Computed properties of NbWIr6 (P-6m2)

NbWIr6 was modelled from NbWCo6 (P-6m2; itself made from NbCo3 by substitution) by replacing Co by Ir.

How was it computed?
The geometry is from PBEsol (VASP, 500 eV cutoff) under symmetry constraints. Values from the machine-learned potential PET-OMat-S follow a separate relaxation.

Computing times, on virtual CPUs of a shared server
Method | k-points | One run
PBEsol (VASP) | 9×9×9 | 4.7 min on 1 CPU
LAK (VASP) | 9×9×9 | 8.4 min on 2 CPUs
PET-OMat-S | n/a | under 1 s on 1 CPU
One run is the wall time to compute the 8-atom cell from scratch, at fixed geometry with those k-points, plus any analysis of its bands, orbitals and charges, which differs between methods.

The density of states is a broadened average over interpolated bands, and can be 20% or more from the value at the Fermi level itself.

Where are the atoms?
Hexagonal, P-6m2 (No. 187), with a = 5.509 Å, c = 4.405 Å
Ir 3k (0.3277, 0.1638, 1/2), 3j (0.1665, 0.3330, 0)
Nb 1e (2/3, 1/3, 0)
W 1d (1/3, 2/3, 1/2)

What does the calculation predict?
Property | Method and value
Formation energy (eV/atom) | PBEsol gives −0.511, PET-OMat-S gives −0.503
Volume per atom (Å³) | PBEsol gives 14.47, PET-OMat-S gives 14.93
Bulk modulus (GPa) | PET-OMat-S gives 313
Density of states at E_F (states/eV per atom) | PBEsol gives 0.45

It has no band gap in PBEsol, and the states at the Fermi level are mainly Ir d.

What is known of its stability?
At 0 K, PET-OMat-S finds no imaginary vibration in a supercell of 64 atoms.